Crystal record: Au2Pd2In (C2/m)

This crystal was modelled from Au2Cu2In (C2/m) by replacing Cu by Pd.

We optimised the atoms and lattice with plane-wave r2SCAN, keeping the symmetry. For comparison we relaxed it with the hybrid HSE06.

Computing times, on virtual CPUs of a shared AMD EPYC server
Method | k-points | One run
r2SCAN | 11×11×8 | 1.9 min on 1 CPU
r2SCAN+SOC | 11×11×8 | 2.3 min on 2 CPUs
HSE06 | 9×9×7 | 84 s on 6 CPUs
One run is the wall time to compute the 5-atom cell from scratch, at fixed geometry with those k-points, plus any analysis of its bands, orbitals and charges, which differs between methods.

In a related crystal, the Drude plasma energy (mean over directions) still moved with a finer grid through the Fermi surface. The plasma energy is the unscreened one, from the bands' slopes on the Fermi surface, which was sampled on a fine grid of its own, and not on the k-mesh. It is not the plasmon's energy, which is shifted by transitions between bands. Among metals that have been measured, Drude fits to optical data mostly come within 10% of such values for simple and noble metals. They are up to about 40% lower for transition metals and their compounds, and lower still for strongly correlated ones. The mean over directions is a root mean square. Spin-orbit coupling can matter with Au: in tests on metals with 5d elements, it lowered the plasma energy by 5% typically and 17% at most. The resistivity is only the part that phonons cause in a perfect, ordered crystal, by the Boltzmann equation with harmonic phonons and no thermal expansion. In tests, half of 74 compounds measured 1.1 to 2 times r2SCAN's value, or 1.2 to 2.1 times PBEsol's, in part from their defects. A quarter measured more, carbides often several times as much, and a few about a third less than was computed. Spin-orbit coupling is left out, and can matter with Au: in tests with Ta, W, Re, Ir and Pt, leaving it out put the resistivity 4 to 36% low. The mean over directions is the inverse of the mean conductivity, and is near a polycrystal's value. HSE06 tends to make a metal's bands too wide and its moments too large, so a GGA is often nearer to measurement.

The crystal is monoclinic (C2/m). Its primitive cell in extended XYZ format, in Å:
5
Lattice="4.412 -2.0483 -0.2924 4.412 2.0483 -0.2924 -3.8955 0 4.9318" pbc="T T T"
Pd 2.792 0 0.722
Pd 2.136 0 3.625
In 0 0 0
Au -0.614 0 2.847
Au 5.543 0 1.5

Formation energy (eV/atom): r2SCAN gives −0.331, HSE06 gives −0.410
Volume per atom (Å³): r2SCAN gives 16.89, HSE06 gives 16.95
Resistivity from phonons at 300 K (mean over directions), in μΩ cm: r2SCAN gives 4.94
Drude plasma energy (mean over directions), in eV: r2SCAN gives 7.37

It has no band gap in r2SCAN. It has none in HSE06 either.

At 0 K, r2SCAN finds no imaginary vibration in a supercell of 160 atoms.